Tetragonal MgPdZn2 from first principles

The starting structure is a calculated one from the Open Quantum Materials Database.

Method
Structure relaxed by r2SCAN in our DFT code. Relaxed separately: the hybrid HSE06 (our DFT code).

Computing times, on virtual CPUs of a shared AMD EPYC server
Method | k-points | One run
r2SCAN (our DFT code) | 11×11×11 | 30 s on 1 CPU
r2SCAN-L (VASP) | 11×11×11 | not given
rSCAN (GPAW) | 11×11×11 | not given
HSE06 (our DFT code) | 9×9×9 | 37 s on 4 CPUs
One run is the wall time to compute the 4-atom cell from scratch, at fixed geometry with those k-points, plus any analysis of its bands, orbitals and charges, which differs between methods.

The plasma energy is the unscreened one, from the bands' slopes on the Fermi surface, which was sampled on a fine grid of its own, and not on the k-mesh. It is not the plasmon's energy, which is shifted by transitions between bands. Among metals that have been measured, Drude fits to optical data mostly come within 10% of such values for simple and noble metals. They are up to about 40% lower for transition metals and their compounds, and lower still for strongly correlated ones. The mean over directions is a root mean square. The resistivity is only the part that phonons cause in a perfect, ordered crystal, by the Boltzmann equation with harmonic phonons and no thermal expansion. In tests, half of 74 compounds measured 1.1 to 2 times r2SCAN's value, or 1.2 to 2.1 times PBEsol's, in part from their defects. A quarter measured more, carbides often several times as much, and a few about a third less than was computed. The mean over directions is the inverse of the mean conductivity, and is near a polycrystal's value. HSE06 tends to make a metal's bands too wide and its moments too large, so a GGA is often nearer to measurement.

Structure
The crystal is tetragonal (I4/mmm). Its primitive cell in JSON:
{"lattice_angstrom": [[0.0, -3.7967, 0.0], [-3.7967, 0.0, 0.0], [1.8983, -1.8983, -4.0991]], "species": ["Mg", "Zn", "Zn", "Pd"], "fractional": [[0.0, 0.0, 0.0], [0.75, 0.75, 0.5], [0.25, 0.25, 0.5], [0.5, 0.5, 0.0]]}

Properties
Method | Formation energy (eV/atom) | Volume per atom (Å³) | Resistivity from phonons at 300 K (mean over directions), in μΩ cm | Drude plasma energy (mean over directions), in eV
r2SCAN | −0.434 | 14.77 | 7.62 | 6.78
HSE06 | −0.503 | 15.15 | n/a | n/a

It has no band gap in r2SCAN. It has none in HSE06 either.

Stability
At 0 K, r2SCAN finds no imaginary vibration in a supercell of 256 atoms.